Relaxed structures: ZrTiTa2V4Ge4

In ZrTiTa2V4Ge4, every V atom was replaced by Si, Nb or Hf. Each began in the structure of ZrTiTa2V4Ge4, and the atoms and the lattice relaxed within its symmetry.

ZrTiTa2V4Ge4 (Pmm2), relaxed in r2SCAN (VASP):
{"group": "Pmm2", "cell": {"a": 3.664, "b": 7.108, "c": 7.143}, "sites": [["Ge", "1a", 0, 0, 0.3828], ["Ge", "1b", 0, 0.5, 0.3727], ["Ge", "2h", 0.5, 0.2604, 0.8921], ["Ta", "2h", 0.5, 0.2511, 0.273], ["Ti", "1b", 0, 0.5, 0.0011], ["V", "1c", 0.5, 0, 0.6349], ["V", "1d", 0.5, 0.5, 0.6283], ["V", "2g", 0, 0.2534, 0.6362], ["Zr", "1a", 0, 0, 0.9999]]}

ZrTiTa2V4Ge4 (Pmm2), relaxed in PBEsol (Quantum ESPRESSO):
{"group": "Pmm2", "cell": {"a": 3.648, "b": 7.033, "c": 7.091}, "sites": [["Ge", "1a", 0, 0, 0.3831], ["Ge", "1b", 0, 0.5, 0.3724], ["Ge", "2h", 0.5, 0.2606, 0.8925], ["Ta", "2h", 0.5, 0.2506, 0.2731], ["Ti", "1b", 0, 0.5, 0.0004], ["V", "1c", 0.5, 0, 0.6349], ["V", "1d", 0.5, 0.5, 0.6278], ["V", "2g", 0, 0.2538, 0.6366], ["Zr", "1a", 0, 0, 0.9994]]}

ZrTiTa2Si4Ge4 (Pmm2), relaxed in PBEsol (Quantum ESPRESSO):
{"group": "Pmm2", "cell": {"a": 3.45, "b": 6.89, "c": 8.24}, "sites": [["Ge", "1a", 0, 0, 0.2407], ["Ge", "1b", 0, 0.5, 0.2385], ["Ge", "2h", 0.5, 0.2696, 0.052], ["Si", "1c", 0.5, 0, 0.6263], ["Si", "1d", 0.5, 0.5, 0.6295], ["Si", "2g", 0, 0.2517, 0.6274], ["Ta", "2h", 0.5, 0.2496, 0.3841], ["Ti", "1b", 0, 0.5, 0.8741], ["Zr", "1a", 0, 0, 0.8864]]}

ZrTiTa2Nb4Ge4 (Pmm2), relaxed in PBEsol (Quantum ESPRESSO):
{"group": "Pmm2", "cell": {"a": 3.971, "b": 7.031, "c": 7.288}, "sites": [["Ge", "1a", 0, 0, 0.3665], ["Ge", "1b", 0, 0.5, 0.3547], ["Ge", "2h", 0.5, 0.26, 0.9099], ["Nb", "1c", 0.5, 0, 0.6293], ["Nb", "1d", 0.5, 0.5, 0.6227], ["Nb", "2g", 0, 0.2525, 0.6416], ["Ta", "2h", 0.5, 0.2499, 0.2748], ["Ti", "1b", 0, 0.5, 0.9973], ["Zr", "1a", 0, 0, 0.9995]]}

ZrTiTa2Hf4Ge4 (Pmm2), relaxed in PBEsol (Quantum ESPRESSO):
{"group": "Pmm2", "cell": {"a": 3.823, "b": 7.597, "c": 7.446}, "sites": [["Ge", "1a", 0, 0, 0.3634], ["Ge", "1b", 0, 0.5, 0.3493], ["Ge", "2h", 0.5, 0.2594, 0.9144], ["Hf", "1c", 0.5, 0, 0.6362], ["Hf", "1d", 0.5, 0.5, 0.628], ["Hf", "2g", 0, 0.253, 0.6343], ["Ta", "2h", 0.5, 0.2491, 0.2724], ["Ti", "1b", 0, 0.5, 0.0002], ["Zr", "1a", 0, 0, 0.003]]}

ZrTiTa2Nb4Ge4 (Pmm2), held on the lattice of ZrTiTa2V4Ge4, relaxed in r2SCAN (VASP):
{"group": "Pmm2", "cell": {"a": 3.664, "b": 7.108, "c": 7.143}, "sites": [["Ge", "1a", 0, 0, 0.3654], ["Ge", "1b", 0, 0.5, 0.3539], ["Ge", "2h", 0.5, 0.2609, 0.9112], ["Nb", "1c", 0.5, 0, 0.635], ["Nb", "1d", 0.5, 0.5, 0.6282], ["Nb", "2g", 0, 0.2521, 0.6371], ["Ta", "2h", 0.5, 0.2503, 0.2713], ["Ti", "1b", 0, 0.5, 0], ["Zr", "1a", 0, 0, 0.0009]]}

ZrTiTa2Nb4Ge4 (Pmm2), held on the lattice of ZrTiTa2V4Ge4, relaxed in PBEsol (Quantum ESPRESSO):
{"group": "Pmm2", "cell": {"a": 3.648, "b": 7.033, "c": 7.091}, "sites": [["Ge", "1a", 0, 0, 0.3649], ["Ge", "1b", 0, 0.5, 0.3529], ["Ge", "2h", 0.5, 0.2612, 0.9118], ["Nb", "1c", 0.5, 0, 0.6345], ["Nb", "1d", 0.5, 0.5, 0.6273], ["Nb", "2g", 0, 0.2522, 0.6381], ["Ta", "2h", 0.5, 0.2499, 0.272], ["Ti", "1b", 0, 0.5, 0.9989], ["Zr", "1a", 0, 0, 0.0001]]}
